Orthorhombic Ti4RhCu from first principles

The starting structure is a calculated one from the Open Quantum Materials Database.

How was it computed?
Structure relaxed by r2SCAN in our DFT code. Relaxed separately: the hybrid HSE06 (our DFT code), PBEsol (our DFT code) and the hybrid HSE03+SOC (our DFT code).

Computing times, on virtual CPUs of a shared AMD EPYC server
Method | k-points | One run
r2SCAN (our DFT code) | 9×9×9 | 62 s on 1 CPU
PBEsol (our DFT code) | 9×9×9 | 44 s on 1 CPU
OFR2 (VASP) | 9×9×9 | not given
r2SCAN+SOC (our DFT code) | 9×9×9 | 91 s on 2 CPUs
HSE06 (our DFT code) | 7×7×7 | 48 s on 4 CPUs
HSE03+SOC (our DFT code) | 7×7×7 | 1.8 min on 16 CPUs
One run is the wall time to compute the 6-atom cell from scratch, at fixed geometry with those k-points, plus any analysis of its bands, orbitals and charges, which differs between methods.

HSE06 tends to make a metal's bands too wide and its moments too large, so a GGA is often nearer to measurement. HSE03+SOC tends to make a metal's bands too wide and its moments too large, so a GGA is often nearer to measurement. HSE03 is the screened hybrid HSE with about the range that was first printed for it, which is shorter than HSE06's. The density of states is a broadened average over interpolated bands, and can be 20% or more from the value at the Fermi level itself.

Where are the atoms?
The crystal is orthorhombic (Cmmm). Its primitive cell in extended XYZ format, in Å:
6
Lattice="2.1425 -4.9707 0 2.1425 4.9707 0 0 0 4.2848" pbc="T T T"
Ti 2.142 -1.597 0
Ti 2.142 1.597 0
Ti 2.142 -3.375 2.142
Ti 2.142 3.375 2.142
Cu 2.142 0 2.142
Rh 0 0 0

What is known of its stability?
At 0 K, r2SCAN finds no imaginary vibration at the zone centre.

What does the calculation predict?
Formation energy (eV/atom): r2SCAN gives −0.387, HSE06 gives −0.413, PBEsol gives −0.367
Volume per atom (Å³): r2SCAN gives 15.21, HSE06 gives 15.16, PBEsol gives 14.86, HSE03+SOC gives 15.19
Bulk modulus (GPa): HSE06 gives 159, PBEsol gives 157
Density of states at E_F (states/eV per atom): r2SCAN gives 0.50, HSE06 gives 0.35, PBEsol gives 0.53, HSE03+SOC gives 0.40
Shear modulus (GPa): HSE06 gives 73, PBEsol gives 69
Debye temperature from elasticity (K): HSE06 gives 450, PBEsol gives 436
Highest phonon at Γ (cm⁻¹): r2SCAN gives 321, HSE06 gives 337, PBEsol gives 318

It has no band gap in r2SCAN, and the states at the Fermi level are mainly Ti d. It has none in HSE06 or HSE03+SOC either.